Crystal record: Pt5AuP (P4/mmm)

This crystal was built from Pt5AgP (P4/mmm) by replacing Ag by Au.

Method
VASP relaxed the cell in r2SCAN, with PBE PAW potentials (P, Pt, Au), a 500 eV cutoff, Gaussian smearing of 0.1 eV. That geometry also served for the hybrid HSE06 (VASP). A copy was also relaxed with PBEsol (VASP) and the machine-learned potential PET-OMat-S.

Computing times, on virtual CPUs of a shared Intel Xeon server
Method | k-points | One run
r2SCAN (VASP) | 9×9×5 | not given
r2SCAN (GPAW) | 9×9×5 | 96 s on 6 CPUs
PBEsol (VASP) | 9×9×5 | not given
SCAN (VASP) | 9×9×5 | not given
MS1 (VASP) | 9×9×5 | not given
HSE06 (VASP) | 10×10×6 | not given
PET-OMat-S | n/a | under 1 s on 1 CPU
One run is the wall time to compute the 7-atom cell from scratch, at fixed geometry with those k-points, plus any analysis of its bands, orbitals and charges, which differs between methods. HSE06 (VASP) takes its exact exchange from every second k-point along each axis.

The formation energy's elemental references include orthorhombic P. HSE06 tends to make a metal's bands too wide and its moments too large, so a GGA is often nearer to measurement. The density of states is a broadened average over interpolated bands, and can be 20% or more from the value at the Fermi level itself.

Structure
The crystal is tetragonal, P4/mmm (No. 123), with a = 3.908 Å, c = 7.165 Å. Its sites are P 1b (0, 0, 1/2); Au 1c (1/2, 1/2, 0); Pt 1a (0, 0, 0), 4i (0, 1/2, 0.300).

Properties
Formation energy (eV/atom): r2SCAN gives −0.191, PBEsol gives −0.184, PET-OMat-S gives −0.190
Volume per atom (Å³): r2SCAN gives 15.63, PBEsol gives 15.32, PET-OMat-S gives 15.89
Bulk modulus (GPa): r2SCAN gives 232, PBEsol gives 247, PET-OMat-S gives 205
Density of states at E_F (states/eV per atom): r2SCAN gives 0.66, HSE06 gives 0.47, PBEsol gives 0.70
Shear modulus (GPa): r2SCAN gives 54, PBEsol gives 60, PET-OMat-S gives 40
Debye temperature from elasticity (K): r2SCAN gives 232, PBEsol gives 243, PET-OMat-S gives 201
Highest phonon at Γ (cm⁻¹): PBEsol gives 352, PET-OMat-S gives 310

It has no band gap in r2SCAN, and the states at the Fermi level are mainly Pt d. It has none in HSE06 either.

Stability
At 0 K, PBEsol finds no imaginary vibration at the zone centre, though PET-OMat-S finds it unstable, with imaginary vibration in a supercell of 28 atoms (down to 27i cm⁻¹).